Relaxed structures: In6Ga2Bi

Films of In6Ga2Bi were cut with (100) or (110) faces. Each has the bulk's composition, and bare surfaces. Indices refer to the conventional cell of the ordered crystal (C2/m). The in-plane lattice was held at the bulk's, and all atoms relaxed.

The (100) surface of In6Ga2Bi (C2/m), 9.6 Å film, relaxed in PBEsol:
18
Lattice="9.7607 0 0 0 4.6964 0 0 0 21.517" pbc="T T F"
In 5.468 0 6.604
In 2.448 0 7.002
In 9.179 0 7.251
Bi 7.069 2.348 7.962
Ga 3.887 2.348 8.287
Ga 0.922 2.348 8.497
In 5.347 0 9.837
In 2.029 0 10.044
In 8.465 0 10.2
In 3.698 2.348 11.317
In 0.373 2.348 11.472
In 6.816 2.348 11.68
Ga 1.48 0 13.02
Ga 8.276 0 13.23
Bi 5.094 0 13.555
In 2.984 2.348 14.266
In 9.715 2.348 14.515
In 6.695 2.348 14.913

The (110) surface of In6Ga2Bi (C2/m), 8.5 Å film, relaxed in PBEsol:
18
Lattice="5.839 -0.074 0 -1.9538 9.03 0 0 0 20.2455" pbc="T T F"
In 0.731 4.955 7.082
In 3.193 6.987 7.244
In 4.997 1.332 7.451
Ga 3.839 4.102 7.609
Bi 0.25 8.299 7.598
Ga 1.94 2.266 7.703
In 0.327 3.642 9.911
In 2.62 5.581 9.991
In -0.45 6.624 10.138
In 2.269 8.698 10.108
In 1.154 0.712 10.254
In 3.446 2.65 10.335
Ga 1.833 4.026 12.542
Ga -0.066 2.19 12.637
Bi 1.57 7.024 12.648
In 4.615 4.886 12.795
In -1.373 8.335 13.001
In 3.042 1.337 13.163
